Y2Ag2Mg3 (C2/m)

This crystal was built from Y2Ag2Al3 (C2/m) by replacing Al by Ga, then replacing Ga by Mg.

Method
We optimised the atoms and lattice with plane-wave r2SCAN, keeping the symmetry. For comparison we relaxed it with the hybrid HSE06, PBEsol and the machine-learned potential PET-MAD-S 1.6.

Computing times, on virtual CPUs of a shared AMD EPYC server
Method | k-points | One run
r2SCAN | 9×9×6 | 1.8 min on 1 CPU
PBEsol | 9×9×6 | 72 s on 1 CPU
r2SCAN+D3(BJ)-ATM+SOC | 9×9×6 | 86 s on 4 CPUs
HSE06 | 7×7×5 | 65 s on 6 CPUs
PET-MAD-S 1.6 | n/a | under 1 s on 1 CPU
One run is the wall time to compute the 7-atom cell from scratch, at fixed geometry with those k-points, plus any analysis of its bands, orbitals and charges, which differs between methods.

HSE06 tends to make a metal's bands too wide and its moments too large, so a GGA is often nearer to measurement. The density of states is a broadened average over interpolated bands, and can be 20% or more from the value at the Fermi level itself.

Structure
The crystal is monoclinic (C2/m). Its primitive cell in extended XYZ format, in Å:
7
Lattice="5.0795 -2.3216 -0.0189 5.0795 2.3216 -0.0189 -2.7873 0 6.9279" pbc="T T T"
Mg 0 0 0
Mg 0.095 0 3.027
Mg 7.277 0 3.863
Y 3.083 0 1.492
Y 4.289 0 5.398
Ag 1.284 0 5.511
Ag 6.088 0 1.379

Properties
Property | r2SCAN | HSE06 | PBEsol | PET-MAD-S 1.6
Formation energy (eV/atom) | −0.250 | −0.252 | −0.251 | −0.252
Volume per atom (Å³) | 23.31 | 23.54 | 22.65 | 23.47
Bulk modulus (GPa) | 57 | n/a | 58 | 52
Density of states within 0.4 eV of E_F (states/eV per atom) | 0.61 | 0.53 | 0.66 | n/a
Shear modulus (GPa) | 26 | n/a | 26 | 20
Debye temperature from elasticity (K) | 274 | n/a | 273 | 240

It has no band gap in r2SCAN. It has none in HSE06 either.

Stability
At 0 K, PBEsol finds no imaginary vibration at the zone centre.